Relaxed structures: VAl3

Shear strain was applied to VAl3 between [100] and [001]. The strain is the decrease of the right angle between them, in hundredths of a radian. Only the atoms relaxed in the strained cells.

VAl3 (I4/mmm), relaxed in rVV10 (VASP):
{"group": "I4/mmm", "cell": {"a": 3.763, "c": 8.31}, "sites": [["Al", "2b", 0, 0, 0.5], ["Al", "4d", 0, 0.5, 0.25], ["V", "2a", 0, 0, 0]]}

VAl3 (I4/mmm), relaxed in vdW-DF-cx (SIESTA):
{"group": "I4/mmm", "cell": {"a": 3.76, "c": 8.271}, "sites": [["Al", "2b", 0, 0, 0.5], ["Al", "4d", 0, 0.5, 0.25], ["V", "2a", 0, 0, 0]]}

VAl3 (I4/mmm), +2.25% shear strain between [100] and [001], relaxed in r2SCAN (our DFT code):
{"group": "C2/m", "cell": {"a": 8.975, "b": 3.744, "c": 3.744, "beta": 113.36}, "sites": [["Al", "2d", 0, 0.5, 0.5], ["Al", "4i", 0.25, 0, 0.7515], ["V", "2a", 0, 0, 0]]}

VAl3 (I4/mmm), +2.25% shear strain between [100] and [001], relaxed in PBEsol (our DFT code):
{"group": "C2/m", "cell": {"a": 8.977, "b": 3.738, "c": 3.738, "beta": 113.31}, "sites": [["Al", "2d", 0, 0.5, 0.5], ["Al", "4i", 0.25, 0, 0.7516], ["V", "2a", 0, 0, 0]]}

VAl3 (I4/mmm), +2.25% shear strain between [100] and [001], relaxed in rVV10 (VASP):
{"group": "C2/m", "cell": {"a": 9.045, "b": 3.763, "c": 3.763, "beta": 113.29}, "sites": [["Al", "2d", 0, 0.5, 0.5], ["Al", "4i", 0.25, 0, 0.7514], ["V", "2a", 0, 0, 0]]}

VAl3 (I4/mmm), +2.25% shear strain between [100] and [001], relaxed in TM (VASP):
{"group": "C2/m", "cell": {"a": 8.96, "b": 3.735, "c": 3.735, "beta": 113.34}, "sites": [["Al", "2d", 0, 0.5, 0.5], ["Al", "4i", 0.25, 0.5, 0.2486], ["V", "2a", 0, 0, 0]]}

VAl3 (I4/mmm), +2.25% shear strain between [100] and [001], relaxed in HSE06 (our DFT code):
{"group": "C2/m", "cell": {"a": 8.975, "b": 3.735, "c": 3.735, "beta": 113.29}, "sites": [["Al", "2d", 0, 0.5, 0.5], ["Al", "4i", 0.25, 0, 0.7517], ["V", "2a", 0, 0, 0]]}

VAl3 (I4/mmm), +4.5% shear strain between [100] and [001], relaxed in r2SCAN (our DFT code):
{"group": "C2/m", "cell": {"a": 8.899, "b": 3.744, "c": 3.745, "beta": 112.28}, "sites": [["Al", "2d", 0, 0.5, 0.5], ["Al", "4i", 0.25, 0, 0.753], ["V", "2a", 0, 0, 0]]}

VAl3 (I4/mmm), +4.5% shear strain between [100] and [001], relaxed in PBEsol (our DFT code):
{"group": "C2/m", "cell": {"a": 8.902, "b": 3.738, "c": 3.739, "beta": 112.23}, "sites": [["Al", "2d", 0, 0.5, 0.5], ["Al", "4i", 0.25, 0.5, 0.2469], ["V", "2a", 0, 0, 0]]}

VAl3 (I4/mmm), +4.5% shear strain between [100] and [001], relaxed in rVV10 (VASP):
{"group": "C2/m", "cell": {"a": 8.968, "b": 3.763, "c": 3.764, "beta": 112.21}, "sites": [["Al", "2d", 0, 0.5, 0.5], ["Al", "4i", 0.25, 0, 0.7529], ["V", "2a", 0, 0, 0]]}

VAl3 (I4/mmm), +4.5% shear strain between [100] and [001], relaxed in TM (VASP):
{"group": "C2/m", "cell": {"a": 8.884, "b": 3.735, "c": 3.736, "beta": 112.26}, "sites": [["Al", "2d", 0, 0.5, 0.5], ["Al", "4i", 0.25, 0.5, 0.2472], ["V", "2a", 0, 0, 0]]}

VAl3 (I4/mmm), +4.5% shear strain between [100] and [001], relaxed in HSE06 (our DFT code):
{"group": "C2/m", "cell": {"a": 8.9, "b": 3.735, "c": 3.735, "beta": 112.21}, "sites": [["Al", "2d", 0, 0.5, 0.5], ["Al", "4i", 0.25, 0, 0.7534], ["V", "2a", 0, 0, 0]]}

VAl3 (I4/mmm), +6.75% shear strain between [100] and [001], relaxed in r2SCAN (our DFT code):
{"group": "C2/m", "cell": {"a": 8.824, "b": 3.744, "c": 3.746, "beta": 111.2}, "sites": [["Al", "2d", 0, 0.5, 0.5], ["Al", "4i", 0.25, 0, 0.7545], ["V", "2a", 0, 0, 0]]}

VAl3 (I4/mmm), +6.75% shear strain between [100] and [001], relaxed in PBEsol (our DFT code):
{"group": "C2/m", "cell": {"a": 8.826, "b": 3.738, "c": 3.74, "beta": 111.15}, "sites": [["Al", "2d", 0, 0.5, 0.5], ["Al", "4i", 0.25, 0.5, 0.2453], ["V", "2a", 0, 0, 0]]}

VAl3 (I4/mmm), +6.75% shear strain between [100] and [001], relaxed in rVV10 (VASP):
{"group": "C2/m", "cell": {"a": 8.893, "b": 3.763, "c": 3.765, "beta": 111.12}, "sites": [["Al", "2d", 0, 0.5, 0.5], ["Al", "4i", 0.25, 0.5, 0.2457], ["V", "2a", 0, 0, 0]]}

VAl3 (I4/mmm), +6.75% shear strain between [100] and [001], relaxed in TM (VASP):
{"group": "C2/m", "cell": {"a": 8.809, "b": 3.735, "c": 3.737, "beta": 111.17}, "sites": [["Al", "2d", 0, 0.5, 0.5], ["Al", "4i", 0.25, 0.5, 0.2458], ["V", "2a", 0, 0, 0]]}

VAl3 (I4/mmm), +6.75% shear strain between [100] and [001], relaxed in HSE06 (our DFT code):
{"group": "C2/m", "cell": {"a": 8.824, "b": 3.735, "c": 3.737, "beta": 111.13}, "sites": [["Al", "2d", 0, 0.5, 0.5], ["Al", "4i", 0.25, 0.5, 0.245], ["V", "2a", 0, 0, 0]]}

VAl3 (I4/mmm), +6.75% shear strain between [100] and [001], relaxed in vdW-DF-cx (SIESTA):
{"group": "C2/m", "cell": {"a": 8.857, "b": 3.76, "c": 3.762, "beta": 111.21}, "sites": [["Al", "2d", 0, 0.5, 0.5], ["Al", "4i", 0.25, 0, 0.7544], ["V", "2a", 0, 0, 0]]}
